Relaxed structures: ZrVSi2O7

In ZrVSi2O7, the spins of the V atoms were started parallel, alternating in sign from one plane of V to the next, or absent. Indices refer to the conventional cell of the ordered crystal (C2). The atoms, the lattice and the sizes of the moments relaxed in each state.

ZrVSi2O7 (C2), spins ferromagnetic, relaxed in PBEsol (VASP):
{"group": "C2", "cell": {"a": 6.471, "b": 8.417, "c": 4.774, "beta": 101.71}, "sites": [["O", "2b", 0, 0.6999, 0.5], ["O", "4c", 0.1081, 0.1844, 0.2867], ["O", "4c", 0.2355, 0.846, 0.2052], ["O", "4c", 0.2382, 0.5273, 0.2158], ["Si", "4c", 0.2244, 0.6878, 0.4048], ["V", "2a", 0, 0.3684, 0], ["Zr", "2a", 0, 0.0005, 0]]}

ZrVSi2O7 (C2), spins alternating (001) planes, relaxed in r2SCAN (VASP):
{"group": "C2", "cell": {"a": 6.546, "b": 8.509, "c": 4.728, "beta": 101.98}, "sites": [["O", "2b", 0, 0.687, 0.5], ["O", "4c", 0.1114, 0.1855, 0.2833], ["O", "4c", 0.2291, 0.8451, 0.2114], ["O", "4c", 0.2446, 0.5311, 0.2174], ["Si", "4c", 0.2224, 0.6874, 0.408], ["V", "2a", 0, 0.3743, 0], ["Zr", "2a", 0, 0.0003, 0]]}

ZrVSi2O7 (C2), spins alternating (001) planes, relaxed in PBEsol (VASP):
{"group": "C2", "cell": {"a": 6.472, "b": 8.416, "c": 4.774, "beta": 101.7}, "sites": [["O", "2b", 0, 0.6997, 0.5], ["O", "4c", 0.1081, 0.1844, 0.2866], ["O", "4c", 0.2355, 0.846, 0.2053], ["O", "4c", 0.2383, 0.5273, 0.2159], ["Si", "4c", 0.2244, 0.6878, 0.4049], ["V", "2a", 0, 0.3685, 0], ["Zr", "2a", 0, 0.0004, 0]]}

ZrVSi2O7 (C2), spins alternating (010) planes, relaxed in r2SCAN (VASP):
{"group": "C2", "cell": {"a": 6.546, "b": 8.502, "c": 4.732, "beta": 101.97}, "sites": [["O", "2b", 0, 0.6873, 0.5], ["O", "4c", 0.1116, 0.1854, 0.2836], ["O", "4c", 0.2291, 0.8451, 0.2114], ["O", "4c", 0.2445, 0.5311, 0.2174], ["Si", "4c", 0.2223, 0.6874, 0.408], ["V", "2a", 0, 0.3742, 0], ["Zr", "2a", 0, 0.0004, 0]]}

ZrVSi2O7 (C2), spins alternating (010) planes, relaxed in PBEsol (VASP):
{"group": "C2", "cell": {"a": 6.469, "b": 8.401, "c": 4.782, "beta": 101.65}, "sites": [["O", "2b", 0, 0.7005, 0.5], ["O", "4c", 0.1083, 0.1843, 0.2875], ["O", "4c", 0.2358, 0.8461, 0.2051], ["O", "4c", 0.2377, 0.5271, 0.2157], ["Si", "4c", 0.2243, 0.6879, 0.4047], ["V", "2a", 0, 0.3678, 0], ["Zr", "2a", 0, 0.0007, 0]]}

ZrVSi2O7 (started in C2), spins alternating (110) planes, relaxed in r2SCAN (VASP):
22
Lattice="4.7294 -0.0129 0.017 -0.6645 5.3258 -0.0019 1.9933 -2.3851 10.2376" pbc="T T T"
Zr 0 0.002 0.001
O 1.193 1.686 0.383
O 3.37 3.38 0.392
O 3.537 0.821 1.532
O 0.703 4.55 1.469
V 0 2.543 1.914
Si 2.298 0.198 2.387
O 1.359 1.299 3.156
O 3.029 -0.662 3.527
O 4.027 2.657 3.982
Si 3.095 3.806 4.665
Zr 0.664 1.472 5.119
O 4.699 -0.476 5.512
O 1.857 3.156 5.501
O 2.031 0.694 6.588
O 4.202 2.291 6.649
V 1.329 -1.312 7.034
Si 2.963 1.668 7.505
O 2.024 2.769 8.273
O 3.693 0.808 8.644
O 5.356 -1.199 9.102
Si 4.424 -0.049 9.785

ZrVSi2O7 (started in C2), spins alternating (110) planes, relaxed in PBEsol (VASP):
22
Lattice="4.7787 0.0012 -0.0016 -0.6557 5.2645 -0.0028 1.9672 -2.3593 10.1185" pbc="T T T"
Zr 0 0.004 0.003
O 1.231 1.65 0.384
O 3.451 3.333 0.411
O 3.549 0.826 1.479
O 0.719 4.448 1.46
V 0.001 2.472 1.861
Si 2.296 0.211 2.344
O 1.327 1.317 3.086
O 3.043 -0.562 3.542
O 4.06 2.635 3.868
Si 3.139 3.766 4.611
Zr 0.656 1.457 5.06
O 1.886 3.103 5.442
O 4.762 -0.478 5.471
O 2.03 0.637 6.521
O 4.205 2.279 6.537
V 1.313 -1.34 6.922
Si 2.951 1.664 7.401
O 1.983 2.77 8.144
O 3.699 0.891 8.6
O 5.371 -1.176 8.928
Si 4.45 -0.046 9.672

ZrVSi2O7 (C2), no spin, relaxed in r2SCAN (VASP):
{"group": "C2", "cell": {"a": 6.47, "b": 8.0, "c": 4.912, "beta": 99.77}, "sites": [["O", "2b", 0, 0.7193, 0.5], ["O", "4c", 0.1165, 0.1849, 0.3032], ["O", "4c", 0.2295, 0.5201, 0.2216], ["O", "4c", 0.2467, 0.348, 0.7962], ["Si", "4c", 0.2217, 0.6888, 0.4033], ["V", "2a", 0, 0.3457, 0], ["Zr", "2a", 0, 0.011, 0]]}

ZrVSi2O7 (C2), no spin, relaxed in PBEsol (VASP):
{"group": "C2", "cell": {"a": 6.431, "b": 7.957, "c": 4.925, "beta": 99.68}, "sites": [["O", "2b", 0, 0.7226, 0.5], ["O", "4c", 0.1131, 0.1853, 0.3019], ["O", "4c", 0.2275, 0.5176, 0.2203], ["O", "4c", 0.245, 0.3497, 0.7979], ["Si", "4c", 0.2239, 0.6886, 0.4026], ["V", "2a", 0, 0.3452, 0], ["Zr", "2a", 0, 0.0096, 0]]}
